Relaxed structures: DyRu2P2

In DyRu2P2, every Dy atom was replaced by Y or Lu. Each began in the structure of DyRu2P2, and the atoms and the lattice relaxed within its symmetry.

DyRu2P2 (I4/mmm), spin-polarized, relaxed in PBEsol (our DFT code):
{"group": "I4/mmm", "cell": {"a": 4.01, "c": 9.479}, "sites": [["Dy", "2a", 0, 0, 0], ["P", "4e", 0, 0, 0.3751], ["Ru", "4d", 0, 0.5, 0.25]]}

DyRu2P2 (I4/mmm), spin-polarized, relaxed in r2SCAN (our DFT code):
{"group": "I4/mmm", "cell": {"a": 4.039, "c": 9.583}, "sites": [["Dy", "2a", 0, 0, 0], ["P", "4e", 0, 0, 0.3728], ["Ru", "4d", 0, 0.5, 0.25]]}

DyRu2P2 (I4/mmm), spin-polarized, relaxed in HSE06 (our DFT code):
{"group": "I4/mmm", "cell": {"a": 4.018, "c": 9.497}, "sites": [["Dy", "2a", 0, 0, 0], ["P", "4e", 0, 0, 0.3736], ["Ru", "4d", 0, 0.5, 0.25]]}

YRu2P2 (I4/mmm), relaxed in BLYP+U (VASP):
{"group": "I4/mmm", "cell": {"a": 4.121, "c": 9.816}, "sites": [["P", "4e", 0, 0, 0.3724], ["Ru", "4d", 0, 0.5, 0.25], ["Y", "2a", 0, 0, 0]]}

YRu2P2 (I4/mmm), relaxed in MS-PBEl (VASP):
{"group": "I4/mmm", "cell": {"a": 4.036, "c": 9.517}, "sites": [["P", "4e", 0, 0, 0.3753], ["Ru", "4d", 0, 0.5, 0.25], ["Y", "2a", 0, 0, 0]]}

LuRu2P2 (I4/mmm), relaxed in BLYP+U (VASP):
{"group": "I4/mmm", "cell": {"a": 4.118, "c": 9.575}, "sites": [["Lu", "2a", 0, 0, 0], ["P", "4e", 0, 0, 0.3756], ["Ru", "4d", 0, 0.5, 0.25]]}

LuRu2P2 (I4/mmm), relaxed in r2SCAN (our DFT code):
{"group": "I4/mmm", "cell": {"a": 4.018, "c": 9.37}, "sites": [["Lu", "2a", 0, 0, 0], ["P", "4e", 0, 0, 0.3766], ["Ru", "4d", 0, 0.5, 0.25]]}

LuRu2P2 (I4/mmm), relaxed in MS-PBEl (VASP):
{"group": "I4/mmm", "cell": {"a": 4.02, "c": 9.321}, "sites": [["Lu", "2a", 0, 0, 0], ["P", "4e", 0, 0, 0.3776], ["Ru", "4d", 0, 0.5, 0.25]]}

LuRu2P2 (I4/mmm), relaxed in HSE06 (our DFT code):
{"group": "I4/mmm", "cell": {"a": 4.01, "c": 9.34}, "sites": [["Lu", "2a", 0, 0, 0], ["P", "4e", 0, 0, 0.3755], ["Ru", "4d", 0, 0.5, 0.25]]}
